Crystal record: In2CCl2 (P-3m1)

In2CCl2 was modelled from Y2CF2 (P-3m1) by replacing Y by In, then replacing F by Cl.

How was it computed?
Structure relaxed by r2SCAN in our DFT code. Relaxed separately: the hybrid HSE06 (our DFT code) and PBEsol (our DFT code).

Computing times, on virtual CPUs of a shared AMD EPYC server
Method | k-points | One run
r2SCAN (our DFT code) | 11×11×6 | 37 s on 1 CPU
r2SCAN (VASP) | 11×11×6 | not given
PBEsol (our DFT code) | 11×11×6 | 24 s on 1 CPU
revTPSS (VASP) | 11×11×6 | not given
TM (VASP) | 11×11×6 | not given
HSE06 (our DFT code) | 10×10×6 | 51 s on 6 CPUs
HSE06 (VASP) | 10×10×6 | not given
RPA@r2SCAN (VASP) | n/a | not given
One run is the wall time to compute the 5-atom cell from scratch, at fixed geometry with those k-points, plus any analysis of its bands, orbitals and charges, which differs between methods. HSE06 (VASP) takes its exact exchange from every second k-point along each axis. The RPA's time for a cell covers about twenty starts of its program, on the primitive cell and several k-meshes, which count as one run.

The cell's proportions changed by 60% as it relaxed. The formation energy's elemental references include diamond-cubic C. The density of states is a broadened average over interpolated bands, and can be 20% or more from the value at the Fermi level itself.

Where are the atoms?
data_In2CCl2
_symmetry_space_group_name_H-M 'P-3m1'
_symmetry_Int_Tables_number 164
_cell_length_a 3.553
_cell_length_b 3.553
_cell_length_c 9.269
_cell_angle_alpha 90
_cell_angle_beta 90
_cell_angle_gamma 120
loop_
_atom_site_label
_atom_site_fract_x
_atom_site_fract_y
_atom_site_fract_z
C1 0 0 0
Cl1 0.6667 0.3333 0.3194
In1 0.3333 0.6667 0.1299

What does the calculation predict?
Property | r2SCAN | HSE06 | PBEsol
Band gap (eV) | 0.23 | 0.76 | 0.00
Formation energy (eV/atom) | −0.313 | −0.151 | −0.146
Volume per atom (Å³) | 20.27 | 21.45 | 20.43
Bulk modulus (GPa) | n/a | n/a | 21
Density of states at E_F (states/eV per atom) | n/a | n/a | 0.07
Shear modulus (GPa) | n/a | n/a | 13

LDA in the program Quantum ESPRESSO disagrees on the volume per atom, giving 18.53 Å³.

What is known of its stability?
At 0 K, r2SCAN finds no imaginary vibration at the zone centre, though HSE06 finds almost no stiffness against one strain. The RPA's numerical error is about 5 meV per atom in a crystal with a clear gap and 15 in one without, or at times three times that, so it doesn't resolve smaller differences. In RPA@r2SCAN (VASP), at the r2SCAN geometry, this crystal's formation energy from the elements is −0.271 eV/atom.